Orthorhombic TaWSi2 from first principles

TaWSi2 was built from TaWAl2 (Pm) by replacing Al by Si.

Method
The geometry is from PBEsol (420 eV cutoff) under symmetry constraints. Values from the hybrid HSE06 follow a separate relaxation.

Computing times, on virtual CPUs of a shared AMD EPYC server
Method | k-points | One run
PBEsol | 13×8×7 | 29 s on 1 CPU
HSE03 | 11×7×6 | 58 s on 2 CPUs
HSE06 | 11×7×6 | 54 s on 2 CPUs
One run is the wall time to compute the 4-atom cell from scratch, at fixed geometry with those k-points, plus any analysis of its bands, orbitals and charges, which differs between methods.

The cell's proportions changed by 33% as it relaxed. The plasma energy is the unscreened one, from the bands' slopes on the Fermi surface, which was sampled on a fine grid of its own, and not on the k-mesh. It is not the plasmon's energy, which is shifted by transitions between bands. Among metals that have been measured, Drude fits to optical data mostly come within 10% of such values for simple and noble metals. They are up to about 40% lower for transition metals and their compounds, and lower still for strongly correlated ones. The mean over directions is a root mean square. Spin-orbit coupling can matter with Ta and W: in tests on metals with 5d elements, it lowered the plasma energy by 5% typically and 17% at most. The resistivity is only the part that phonons cause in a perfect, ordered crystal, by the Boltzmann equation with harmonic phonons and no thermal expansion. In tests, half of 74 compounds measured 1.1 to 2 times r2SCAN's value, or 1.2 to 2.1 times PBEsol's, in part from their defects. A quarter measured more, carbides often several times as much, and a few about a third less than was computed. Spin-orbit coupling is left out, and can matter with Ta or W: in tests with Ta, W, Re, Ir and Pt, leaving it out put the resistivity 4 to 36% low. The mean over directions is the inverse of the mean conductivity, and is near a polycrystal's value. HSE06 tends to make a metal's bands too wide and its moments too large, so a GGA is often nearer to measurement.

Structure
data_TaWSi2
_symmetry_space_group_name_H-M 'Amm2'
_symmetry_Int_Tables_number 38
_cell_length_a 4.092
_cell_length_b 3.149
_cell_length_c 9.041
_cell_angle_alpha 90
_cell_angle_beta 90
_cell_angle_gamma 90
loop_
_atom_site_label
_atom_site_fract_x
_atom_site_fract_y
_atom_site_fract_z
Si1 0 0 0.8613
Si2 0.5 0 0.6993
Ta1 0 0 0.136
W1 0.5 0 0.4191

Stability
At 0 K, PBEsol finds no imaginary vibration in a supercell of 192 atoms.

Properties
Property | Method and value
Formation energy (eV/atom) | PBEsol gives −0.271, HSE06 gives −0.214
Volume per atom (Å³) | PBEsol gives 14.56, HSE06 gives 14.63
Resistivity from phonons at 300 K (mean over directions), in μΩ cm | PBEsol gives 46.2
Drude plasma energy (mean over directions), in eV | PBEsol gives 3.99

It has no band gap in PBEsol, and the states at the Fermi level are mainly Ta d and W d. It has none in HSE03 or HSE06 either.